Crystal record: Zr5NiZn4 (P4/mmm)

The starting structure is a calculated one from the Alexandria database (agm003644264).

How was it computed?
VASP relaxed the cell in r2SCAN, with PBE PAW potentials (Ni, Zn, Zr_sv), a 450 eV cutoff, Gaussian smearing of 0.1 eV. A copy was also relaxed with PBEsol (GPAW) and the machine-learned potential MACE-MPA-0.

Computing times, on virtual CPUs of a shared AMD EPYC server
Method | k-points | One run
r2SCAN (VASP) | 9×9×2 | not given
r2SCAN (GPAW) | 9×9×2 | 11 min on 8 CPUs
PBEsol (GPAW) | 9×9×2 | 4.2 min on 8 CPUs
TASK (VASP) | 9×9×2 | not given
MACE-MPA-0 | n/a | under 1 s on 1 CPU
One run is the wall time to compute the 10-atom cell from scratch, at fixed geometry with those k-points, plus any analysis of its bands, orbitals and charges, which differs between methods.

The properties listed below are for a state with no moment on Ni. The density of states is a broadened average over interpolated bands, and can be 20% or more from the value at the Fermi level itself. The k-mesh alone can make changes of about 3% in the density of states, so its trend here is hardly resolved. A review of the runs doubts the density of states, as the average over energy may be far from the value at the Fermi level itself, and can even change the other way.

Where are the atoms?
The crystal is tetragonal (P4/mmm). Its primitive cell in extended XYZ format, in Å:
10
Lattice="-3.2945 0 0 0 -3.2945 0 0 0 16.5105" pbc="T T T"
Ni -1.647 -1.647 8.255
Zn -1.647 -1.647 1.677
Zn -1.647 -1.647 14.834
Zn -1.647 -1.647 5.032
Zn -1.647 -1.647 11.478
Zr 0 0 0
Zr 0 0 3.361
Zr 0 0 13.15
Zr 0 0 6.718
Zr 0 0 9.793

What is known of its stability?
At 0 K, MACE-MPA-0 finds it unstable, with imaginary vibration in a supercell of 40 atoms (down to 107i cm⁻¹).

What does the calculation predict?
Method | Formation energy (eV/atom) | Volume per atom (Å³) | Bulk modulus (GPa) | Density of states at E_F (states/eV per atom)
r2SCAN | −0.307 | 17.92 | n/a | 0.73
PBEsol | −0.301 | 17.40 | n/a | 0.74
MACE-MPA-0 | −0.289 | 18.14 | 109 | n/a

It has no band gap in r2SCAN, and the states at the Fermi level are mainly Zr d and Ni d.